Computed properties of TiRuO3 (Cc)

This crystal was derived from TiVO3 (Cc; itself made from V2O3 by substitution) by replacing V by Ru, then relaxing it anew from a structure of space group Cc.

We optimised the atoms and lattice with plane-wave r2SCAN in VASP, keeping the symmetry. We then ran G0W0@PBE (VASP) on the result. For comparison we relaxed it with PBE (Quantum ESPRESSO).

Computing times, on virtual CPUs of a shared server
Method | k-points | One run
r2SCAN (VASP) | 6×6×5 | not given
r2SCAN (GPAW) | 6×6×5 | 8.2 min on 8 CPUs
PBE (Quantum ESPRESSO) | 6×6×5 | not given
revTPSS (VASP) | 6×6×5 | not given
r2SCANh (VASP) | 3×3×3 | not given
G0W0@PBE (VASP) | 3×3×3 | not given
One run is the wall time to compute the 10-atom cell from scratch, at fixed geometry with those k-points, plus any analysis of its bands, orbitals and charges, which differs between methods.

The G0W0@PBE gap is rough, as its k-mesh is coarse. In r2SCAN, the conduction edge lies off the points of symmetry and was only roughly located, which at times puts the electron mass 10% or more off.

Property | Method and value
Band gap (eV) | r2SCAN gives 1.01, G0W0@PBE gives 1.36, PBE gives 0.83
Formation energy (eV/atom) | r2SCAN gives −2.269, PBE gives −1.971
Volume per atom (Å³) | r2SCAN gives 10.29, PBE gives 10.40
Harmonic-mean electron mass (m_e) | r2SCAN gives 1.414, PBE gives 1.548
Harmonic-mean hole mass (m_e) | r2SCAN gives 2.06

In r2SCAN the gap is nearly direct; the valence edge is mainly Ru d; the conduction edge is mainly Ti d.

At 0 K, the machine-learned potential SevenNet-l3i5 finds it unstable against strain.

data_TiRuO3
_symmetry_space_group_name_H-M 'Cc'
_symmetry_Int_Tables_number 9
_cell_length_a 8.749
_cell_length_b 4.756
_cell_length_c 5.801
_cell_angle_alpha 90
_cell_angle_beta 121.53
_cell_angle_gamma 90
loop_
_atom_site_label
_atom_site_fract_x
_atom_site_fract_y
_atom_site_fract_z
O1 0.0072 0.0819 0.2466
O2 0.3311 0.1051 0.2352
O3 0.1652 0.5808 0.2645
Ti1 0.0801 0.2595 0.0247
Ru1 0.4164 0.2456 0.979

Ti has 6 O at 1.91 to 2.14 Å; Ru has 6 O at 2.05 to 2.09 Å.